Crystal record: HfTi2WO8 (Imm2)

This crystal was built from HfTi2VO8 (Imm2; itself made from TiO2 by substitution) by replacing V by W.

r2SCAN: meta-GGA DFT (VASP), gave the structure
PBEsol: plane-wave DFT (VASP), relaxed for itself
MACE-MPA-0: machine-learned potential, relaxed for itself

Computing times, on virtual CPUs of a shared Intel Xeon server
Method | k-points | One run
r2SCAN (VASP) | 7×7×7 | 3.6 min on 12 CPUs
PBEsol (VASP) | 7×7×7 | 3 min on 6 CPUs
r2SCAN+rVV10 (VASP) | 7×7×7 | 5.8 min on 8 CPUs
HSE06 (VASP) | 4×4×4 | 1.8 h on 16 CPUs
MACE-MPA-0 | n/a | under 1 s on 1 CPU
One run is the wall time to compute the 12-atom cell from scratch, at fixed geometry with those k-points, plus any analysis of its bands, orbitals and charges, which differs between methods.

r2SCAN tends to overstate a metal's moments. r2SCAN often misses the gap of magnetic compounds like this one. The density of states is a broadened average over interpolated bands, and can be 20% or more from the value at the Fermi level itself. The spins were started parallel, and another order may lie lower. A review of the runs doubts the spin moment per atom from HSE06 (VASP), as the run may have ended in a false, metastable or unconverged electronic or spin state.

The crystal is orthorhombic (Imm2). Its primitive cell in POSCAR format:
HfTi2WO8
1.0
-3.2946 3.3381 3.0612
3.2946 -3.3381 3.0612
3.2946 3.3381 -3.0612
O Ti W Hf
8 2 1 1
Direct
0.7592 0.4607 0.7015
0.3001 0.4972 0.8029
0.6943 0.4972 0.1971
0.7592 0.0577 0.2985
0.2407 0.9392 0.6986
0.8141 0.0042 0.8099
0.1943 0.0042 0.1901
0.2407 0.5421 0.3014
0.0015 0.5015 0.5
0.255 0.255 0
0.7465 0.7465 0
0.4946 0.9946 0.5

Property | r2SCAN | PBEsol | MACE-MPA-0
Formation energy (eV/atom) | −3.115 | −2.918 | n/a
Spin moment per atom (μB) | 0.17 | 0.13 | n/a
Volume per atom (Å³) | 11.22 | 11.13 | 11.69
Bulk modulus (GPa) | n/a | n/a | 186
Density of states within 0.4 eV of E_F (states/eV per atom) | 0.28 | 0.49 | n/a

It has no band gap in r2SCAN, and the states at the Fermi level are mainly Ti d and W d.

At 0 K, MACE-MPA-0 finds no imaginary vibration at the zone centre.